Relaxed structures: MoSeTe

In MoSeTe, one Te atom in 8 was replaced by Sb or Bi. All runs used one cell of 24 atoms, in which the atoms and the lattice relaxed.

MoSeTe (P-6m2), relaxed in r2SCAN+D3(BJ):
{"group": "P-6m2", "cell": {"a": 3.414, "c": 13.567}, "sites": [["Mo", "1a", 0, 0, 0], ["Mo", "1f", "2/3", "1/3", 0.5], ["Se", "2i", "2/3", "1/3", 0.1194], ["Te", "2g", 0, 0, 0.3643]]}

Sb substituting for Te in MoSeTe (P-6m2), 1 in 8, spin-polarized, relaxed in r2SCAN+D3(BJ):
{"group": "P3m1", "cell": {"a": 6.799, "c": 13.634}, "sites": [["Mo", "1a", 0, 0, 0.9999], ["Mo", "1c", "2/3", "1/3", 0.4999], ["Mo", "3d", 0.1618, 0.3235, 0.4988], ["Mo", "3d", 0.5, 0.0001, 0.0002], ["Sb", "1a", 0, 0, 0.6451], ["Se", "1c", "2/3", "1/3", 0.1193], ["Se", "1c", "2/3", "1/3", 0.8808], ["Se", "3d", 0.1666, 0.3333, 0.1192], ["Se", "3d", 0.1668, 0.3336, 0.8809], ["Te", "1a", 0, 0, 0.3601], ["Te", "3d", 0.0003, 0.5001, 0.6343], ["Te", "3d", 0.0006, 0.5003, 0.3648]]}

Sb substituting for Te in MoSeTe (P-6m2), 1 in 8, spin-polarized, relaxed in rVV10:
{"group": "P3m1", "cell": {"a": 6.917, "c": 13.755}, "sites": [["Mo", "1a", 0, 0, 0], ["Mo", "1c", "2/3", "1/3", 0.4999], ["Mo", "3d", 0.1619, 0.3239, 0.4988], ["Mo", "3d", 0.5, 0.0001, 0.0002], ["Sb", "1a", 0, 0, 0.6465], ["Se", "1c", "2/3", "1/3", 0.1205], ["Se", "1c", "2/3", "1/3", 0.8797], ["Se", "3d", 0.1666, 0.3333, 0.1204], ["Se", "3d", 0.1668, 0.3337, 0.8798], ["Te", "1a", 0, 0, 0.3591], ["Te", "3d", 0.0002, 0.5001, 0.6354], ["Te", "3d", 0.0007, 0.5004, 0.3635]]}

Bi substituting for Te in MoSeTe (P-6m2), 1 in 8, spin-polarized, relaxed in r2SCAN+D3(BJ):
{"group": "P3m1", "cell": {"a": 6.798, "c": 13.695}, "sites": [["Bi", "1a", 0, 0, 0.6517], ["Mo", "1a", 0, 0, 0.0005], ["Mo", "1c", "2/3", "1/3", 0.4986], ["Mo", "3d", 0.1637, 0.3274, 0.4971], ["Mo", "3d", 0.5001, 0.0002, 0.0008], ["Se", "1c", "2/3", "1/3", 0.1195], ["Se", "1c", "2/3", "1/3", 0.8818], ["Se", "3d", 0.1666, 0.3332, 0.1193], ["Se", "3d", 0.167, 0.334, 0.8821], ["Te", "1a", 0, 0, 0.3611], ["Te", "3d", 0.001, 0.5005, 0.3634], ["Te", "3d", 0.5001, 0.0003, 0.6328]]}

Bi substituting for Te in MoSeTe (P-6m2), 1 in 8, spin-polarized, relaxed in rVV10:
{"group": "P3m1", "cell": {"a": 6.914, "c": 13.815}, "sites": [["Bi", "1a", 0, 0, 0.6534], ["Mo", "1a", 0, 0, 0.0004], ["Mo", "1c", "2/3", "1/3", 0.4987], ["Mo", "3d", 0.164, 0.328, 0.4971], ["Mo", "3d", 0.5001, 0.0003, 0.0007], ["Se", "1c", "2/3", "1/3", 0.1206], ["Se", "1c", "2/3", "1/3", 0.8805], ["Se", "3d", 0.1666, 0.3332, 0.1204], ["Se", "3d", 0.167, 0.3341, 0.8809], ["Te", "1a", 0, 0, 0.3601], ["Te", "3d", 0.0009, 0.5005, 0.362], ["Te", "3d", 0.5001, 0.0002, 0.6343]]}
